Relaxed structures: In2SeS

In In2SeS, a fraction x of the Se atoms was replaced by Te. Every composition used one cell of 12 atoms with 3 of these sites, and the atoms and the lattice relaxed.

In2SeS (Cm), relaxed in PBE+D3(BJ):
{"group": "Cm", "cell": {"a": 6.861, "b": 3.961, "c": 8.483, "beta": 105.6}, "sites": [["In", "2a", 0.1112, 0, 0.3339], ["In", "2a", 0.4973, 0.5, 0.9918], ["S", "2a", 0.1176, 0.5, 0.8522], ["Se", "2a", 0.3316, 0.5, 0.4953]]}

In2TeS (Cm), relaxed in PBE+D3(BJ):
{"group": "Cm", "cell": {"a": 7.131, "b": 4.117, "c": 8.673, "beta": 105.84}, "sites": [["In", "2a", 0.1073, 0, 0.3224], ["In", "2a", 0.4961, 0.5, 0.9877], ["S", "2a", 0.121, 0.5, 0.8616], ["Te", "2a", 0.3334, 0.5, 0.5014]]}
